Relaxed structures: Ga2AlN2As

The amount of O in Ga2AlN2As was varied, by putting it in place of one N atom (next to 1 Al and 3 Ga) in cells of 24 and 12 atoms. In each cell the atoms and the lattice relaxed.

O substituting for N (next to 1 Al and 3 Ga) in Ga2AlN2As (P3m1), 12.5% O, relaxed in PBEsol (VASP):
{"group": "P3m1", "cell": {"a": 6.806, "c": 8.631}, "sites": [["Al", "1a", 0, 0, 0.3353], ["Al", "3d", 0.5003, 0.0007, 0.3306], ["As", "1c", "2/3", "1/3", 0.7572], ["As", "3d", 0.1678, 0.3355, 0.759], ["Ga", "1b", "1/3", "2/3", 0.6125], ["Ga", "1c", "2/3", "1/3", 0.0425], ["Ga", "3d", 0.1734, 0.3468, 0.0422], ["Ga", "3d", 0.3317, 0.1659, 0.6168], ["N", "1b", "1/3", "2/3", 0.3853], ["N", "3d", 0.3331, 0.1665, 0.3897], ["N", "3d", 0.5006, 0.0011, 0.1104], ["O", "1a", 0, 0, 0.1211]]}

O substituting for N (next to 1 Al and 3 Ga) in Ga2AlN2As (P3m1), 25% O, relaxed in PBEsol (VASP):
12
Lattice="3.2921 0 0 -1.646 2.851 0 0 0 19.5208" pbc="T T T"
Ga 0 0 0.743
O 1.646 0.95 1.958
Al 1.646 0.95 3.695
N 0 1.901 4.299
Ga 0 1.901 6.204
As 0 0 7.588
Ga 0 0 10.081
N 1.646 0.95 10.656
Al 1.646 0.95 12.579
N 0 1.901 13.074
Ga 0 1.901 15.053
As 0 0 16.554
